Relaxed structures: ZrSeS

In ZrSeS, every Zr atom was replaced by Sn, Hf or Ta. Each began in the structure of ZrSeS, and the atoms and the lattice relaxed within its symmetry.

ZrSeS (P-3m1), relaxed in r2SCAN+D3(BJ) (VASP):
{"group": "P-3m1", "cell": {"a": 3.726, "c": 24.022}, "sites": [["S", "2d", "1/3", "2/3", 0.1824], ["S", "2d", "1/3", "2/3", 0.9411], ["Se", "2d", "1/3", "2/3", 0.4337], ["Se", "2d", "1/3", "2/3", 0.6925], ["Zr", "1a", 0, 0, 0], ["Zr", "1b", 0, 0, 0.5], ["Zr", "2c", 0, 0, 0.2402]]}

ZrSeS (P-3m1), relaxed in rev-vdW-DF2 (VASP):
{"group": "P-3m1", "cell": {"a": 3.709, "c": 23.913}, "sites": [["S", "2d", "1/3", "2/3", 0.1814], ["S", "2d", "1/3", "2/3", 0.94], ["Se", "2d", "1/3", "2/3", 0.4322], ["Se", "2d", "1/3", "2/3", 0.6909], ["Zr", "1a", 0, 0, 0], ["Zr", "1b", 0, 0, 0.5], ["Zr", "2c", 0, 0, 0.2402]]}

SnSeS (P-3m1), relaxed in r2SCAN+D3(BJ) (VASP):
{"group": "P-3m1", "cell": {"a": 3.743, "c": 24.325}, "sites": [["S", "2d", "1/3", "2/3", 0.1804], ["S", "2d", "1/3", "2/3", 0.9411], ["Se", "2d", "1/3", "2/3", 0.4342], ["Se", "2d", "1/3", "2/3", 0.6948], ["Sn", "1a", 0, 0, 0], ["Sn", "1b", 0, 0, 0.5], ["Sn", "2c", 0, 0, 0.2396]]}

SnSeS (P-3m1), relaxed in rev-vdW-DF2 (VASP):
{"group": "P-3m1", "cell": {"a": 3.776, "c": 23.918}, "sites": [["S", "2d", "1/3", "2/3", 0.1777], ["S", "2d", "1/3", "2/3", 0.9393], ["Se", "2d", "1/3", "2/3", 0.4319], ["Se", "2d", "1/3", "2/3", 0.6933], ["Sn", "1a", 0, 0, 0], ["Sn", "1b", 0, 0, 0.5], ["Sn", "2c", 0, 0, 0.2388]]}

HfSeS (P-3m1), relaxed in r2SCAN+D3(BJ) (VASP):
{"group": "P-3m1", "cell": {"a": 3.681, "c": 24.134}, "sites": [["Hf", "1a", 0, 0, 0], ["Hf", "1b", 0, 0, 0.5], ["Hf", "2c", 0, 0, 0.2401], ["S", "2d", "1/3", "2/3", 0.1828], ["S", "2d", "1/3", "2/3", 0.9418], ["Se", "2d", "1/3", "2/3", 0.4345], ["Se", "2d", "1/3", "2/3", 0.6935]]}

HfSeS (P-3m1), relaxed in rev-vdW-DF2 (VASP):
{"group": "P-3m1", "cell": {"a": 3.673, "c": 23.989}, "sites": [["Hf", "1a", 0, 0, 0], ["Hf", "1b", 0, 0, 0.5], ["Hf", "2c", 0, 0, 0.24], ["S", "2d", "1/3", "2/3", 0.1816], ["S", "2d", "1/3", "2/3", 0.9405], ["Se", "2d", "1/3", "2/3", 0.433], ["Se", "2d", "1/3", "2/3", 0.692]]}

TaSeS (P-3m1), relaxed in r2SCAN+D3(BJ) (VASP):
{"group": "P-3m1", "cell": {"a": 3.426, "c": 24.495}, "sites": [["S", "2d", "1/3", "2/3", 0.1786], ["S", "2d", "1/3", "2/3", 0.9391], ["Se", "2d", "1/3", "2/3", 0.4323], ["Se", "2d", "1/3", "2/3", 0.6929], ["Ta", "1a", 0, 0, 0], ["Ta", "1b", 0, 0, 0.5], ["Ta", "2c", 0, 0, 0.2388]]}

TaSeS (P-3m1), relaxed in rev-vdW-DF2 (VASP):
{"group": "P-3m1", "cell": {"a": 3.409, "c": 24.472}, "sites": [["S", "2d", "1/3", "2/3", 0.1768], ["S", "2d", "1/3", "2/3", 0.9379], ["Se", "2d", "1/3", "2/3", 0.4308], ["Se", "2d", "1/3", "2/3", 0.6922], ["Ta", "1a", 0, 0, 0], ["Ta", "1b", 0, 0, 0.5], ["Ta", "2c", 0, 0, 0.2382]]}

TaSeS (P-3m1), held on the lattice of ZrSeS, relaxed in r2SCAN+D3(BJ) (VASP):
{"group": "P-3m1", "cell": {"a": 3.728, "c": 24.019}, "sites": [["S", "2d", "1/3", "2/3", 0.1836], ["S", "2d", "1/3", "2/3", 0.9434], ["Se", "2d", "1/3", "2/3", 0.4362], ["Se", "2d", "1/3", "2/3", 0.6961], ["Ta", "1a", 0, 0, 0], ["Ta", "1b", 0, 0, 0.5], ["Ta", "2c", 0, 0, 0.2392]]}

TaSeS (P-3m1), held on the lattice of ZrSeS, relaxed in rev-vdW-DF2 (VASP):
{"group": "P-3m1", "cell": {"a": 3.71, "c": 23.91}, "sites": [["S", "2d", "1/3", "2/3", 0.1823], ["S", "2d", "1/3", "2/3", 0.9421], ["Se", "2d", "1/3", "2/3", 0.4346], ["Se", "2d", "1/3", "2/3", 0.6946], ["Ta", "1a", 0, 0, 0], ["Ta", "1b", 0, 0, 0.5], ["Ta", "2c", 0, 0, 0.239]]}
